Relaxed structures: LiAg4Zn4

In LiAg4Zn4, a fraction x of the Ag atoms was replaced by Cu. Every composition used one cell of 9 atoms with 4 of these sites, and the atoms and the lattice relaxed.

LiAg4Zn4 (I4/mmm), relaxed in r2SCAN:
{"group": "I4/mmm", "cell": {"a": 8.231, "c": 4.072}, "sites": [["Ag", "8i", 0, 0.3198, 0], ["Li", "2a", 0, 0, 0], ["Zn", "8h", 0.1656, 0.1656, 0.5]]}

LiAg4Zn4 (I4/mmm), relaxed in PBEsol:
{"group": "I4/mmm", "cell": {"a": 8.172, "c": 4.029}, "sites": [["Ag", "8i", 0, 0.3205, 0], ["Li", "2a", 0, 0, 0], ["Zn", "8h", 0.1653, 0.1653, 0.5]]}

LiAg4Zn4 (I4/mmm), relaxed in r2SCAN+SOC:
{"group": "I4/mmm", "cell": {"a": 8.231, "c": 4.069}, "sites": [["Ag", "8i", 0, 0.3198, 0], ["Li", "2a", 0, 0, 0], ["Zn", "8h", 0.1655, 0.1655, 0.5]]}

LiAg4Zn4 (I4/mmm), relaxed in HSE06:
{"group": "I4/mmm", "cell": {"a": 8.326, "c": 4.122}, "sites": [["Ag", "8i", 0, 0.3202, 0], ["Li", "2a", 0, 0, 0], ["Zn", "8h", 0.1662, 0.1662, 0.5]]}

LiAg4Zn4 (I4/mmm), relaxed in HSE03:
{"group": "I4/mmm", "cell": {"a": 8.34, "c": 4.121}, "sites": [["Ag", "8i", 0, 0.3203, 0], ["Li", "2a", 0, 0, 0], ["Zn", "8h", 0.1661, 0.1661, 0.5]]}

LiCuAg3Zn4 (Imm2), relaxed in PBEsol:
{"group": "Imm2", "cell": {"a": 3.911, "b": 8.089, "c": 8.162}, "sites": [["Ag", "2a", 0, 0, 0.3216], ["Ag", "4d", 0, 0.3246, 0.0038], ["Cu", "2a", 0, 0, 0.678], ["Li", "2a", 0, 0, 0.9959], ["Zn", "4d", 0, 0.3272, 0.6677], ["Zn", "4d", 0, 0.3415, 0.3309]]}

LiCuAg3Zn4 (Imm2), relaxed in r2SCAN+SOC:
{"group": "Imm2", "cell": {"a": 3.955, "b": 8.125, "c": 8.216}, "sites": [["Ag", "2a", 0, 0, 0.3209], ["Ag", "4d", 0, 0.3242, 0.0035], ["Cu", "2a", 0, 0, 0.6802], ["Li", "2a", 0, 0, 0.9959], ["Zn", "4d", 0, 0.326, 0.6679], ["Zn", "4d", 0, 0.3416, 0.3301]]}

LiCuAg3Zn4 (Imm2), relaxed in HSE06:
{"group": "Imm2", "cell": {"a": 4.037, "b": 8.21, "c": 8.279}, "sites": [["Ag", "2a", 0, 0, 0.6783], ["Ag", "4d", 0, 0.324, 0.9966], ["Cu", "2a", 0, 0, 0.3214], ["Li", "2a", 0, 0, 0.0041], ["Zn", "4d", 0, 0.3263, 0.3319], ["Zn", "4d", 0, 0.3401, 0.6696]]}

LiCuAg3Zn4 (Imm2), relaxed in HSE03:
{"group": "Imm2", "cell": {"a": 4.034, "b": 8.225, "c": 8.293}, "sites": [["Ag", "2a", 0, 0, 0.6782], ["Ag", "4d", 0, 0.3242, 0.9966], ["Cu", "2a", 0, 0, 0.3215], ["Li", "2a", 0, 0, 0.0041], ["Zn", "4d", 0, 0.3263, 0.3319], ["Zn", "4d", 0, 0.3402, 0.6696]]}

LiCu2Ag2Zn4 (Immm), relaxed in PBEsol:
{"group": "Immm", "cell": {"a": 3.622, "b": 8.115, "c": 8.396}, "sites": [["Ag", "4g", 0, 0.3286, 0], ["Cu", "4i", 0, 0, 0.3228], ["Li", "2a", 0, 0, 0], ["Zn", "8l", 0, 0.3376, 0.3271]]}

LiCu2Ag2Zn4 (Immm), relaxed in r2SCAN+SOC:
{"group": "Immm", "cell": {"a": 3.62, "b": 8.176, "c": 8.504}, "sites": [["Ag", "4g", 0, 0.3287, 0], ["Cu", "4i", 0, 0, 0.321], ["Li", "2a", 0, 0, 0], ["Zn", "8l", 0, 0.3376, 0.3262]]}

LiCu2Ag2Zn4 (Immm), relaxed in HSE06:
{"group": "Immm", "cell": {"a": 3.689, "b": 8.302, "c": 8.561}, "sites": [["Ag", "4g", 0, 0.3289, 0], ["Cu", "4i", 0, 0, 0.3228], ["Li", "2a", 0, 0, 0], ["Zn", "8l", 0, 0.3373, 0.3275]]}

LiCu2Ag2Zn4 (Immm), relaxed in HSE03:
{"group": "Immm", "cell": {"a": 3.692, "b": 8.308, "c": 8.571}, "sites": [["Ag", "4g", 0, 0.3289, 0], ["Cu", "4i", 0, 0, 0.3228], ["Li", "2a", 0, 0, 0], ["Zn", "8l", 0, 0.3374, 0.3274]]}

LiCu3AgZn4 (Imm2), relaxed in PBEsol:
{"group": "Imm2", "cell": {"a": 3.715, "b": 7.976, "c": 7.913}, "sites": [["Ag", "2a", 0, 0, 0.6687], ["Cu", "2a", 0, 0, 0.331], ["Cu", "4d", 0, 0.3325, 0.9941], ["Li", "2a", 0, 0, 0.0025], ["Zn", "4d", 0, 0.322, 0.3368], ["Zn", "4d", 0, 0.3374, 0.668]]}

LiCu3AgZn4 (Imm2), relaxed in r2SCAN+SOC:
{"group": "Imm2", "cell": {"a": 3.737, "b": 8.023, "c": 7.948}, "sites": [["Ag", "2a", 0, 0, 0.6687], ["Cu", "2a", 0, 0, 0.3307], ["Cu", "4d", 0, 0.3321, 0.994], ["Li", "2a", 0, 0, 0.0024], ["Zn", "4d", 0, 0.3209, 0.3368], ["Zn", "4d", 0, 0.3374, 0.6684]]}

LiCu3AgZn4 (Imm2), relaxed in HSE06:
{"group": "Imm2", "cell": {"a": 3.873, "b": 8.062, "c": 7.993}, "sites": [["Ag", "2a", 0, 0, 0.6683], ["Cu", "2a", 0, 0, 0.3295], ["Cu", "4d", 0, 0.3311, 0.9951], ["Li", "2a", 0, 0, 0.0026], ["Zn", "4d", 0, 0.3218, 0.3352], ["Zn", "4d", 0, 0.3364, 0.6695]]}

LiCu3AgZn4 (Imm2), relaxed in HSE03:
{"group": "Imm2", "cell": {"a": 3.871, "b": 8.073, "c": 8.004}, "sites": [["Ag", "2a", 0, 0, 0.3318], ["Cu", "2a", 0, 0, 0.6704], ["Cu", "4d", 0, 0.3312, 0.0049], ["Li", "2a", 0, 0, 0.9974], ["Zn", "4d", 0, 0.3218, 0.6647], ["Zn", "4d", 0, 0.3365, 0.3306]]}

LiCu4Zn4 (I4/mmm), relaxed in PBEsol:
{"group": "I4/mmm", "cell": {"a": 7.793, "c": 3.654}, "sites": [["Cu", "8i", 0, 0.3365, 0], ["Li", "2a", 0, 0, 0], ["Zn", "8h", 0.1682, 0.1682, 0.5]]}

LiCu4Zn4 (I4/mmm), relaxed in r2SCAN+SOC:
{"group": "I4/mmm", "cell": {"a": 7.825, "c": 3.673}, "sites": [["Cu", "8i", 0, 0.3366, 0], ["Li", "2a", 0, 0, 0], ["Zn", "8h", 0.1685, 0.1685, 0.5]]}

LiCu4Zn4 (I4/mmm), relaxed in HSE06:
{"group": "I4/mmm", "cell": {"a": 7.882, "c": 3.806}, "sites": [["Cu", "8i", 0, 0.3356, 0], ["Li", "2a", 0, 0, 0], ["Zn", "8h", 0.1693, 0.1693, 0.5]]}

LiCu4Zn4 (I4/mmm), relaxed in HSE03:
{"group": "I4/mmm", "cell": {"a": 7.893, "c": 3.804}, "sites": [["Cu", "8i", 0, 0.3357, 0], ["Li", "2a", 0, 0, 0], ["Zn", "8h", 0.1692, 0.1692, 0.5]]}
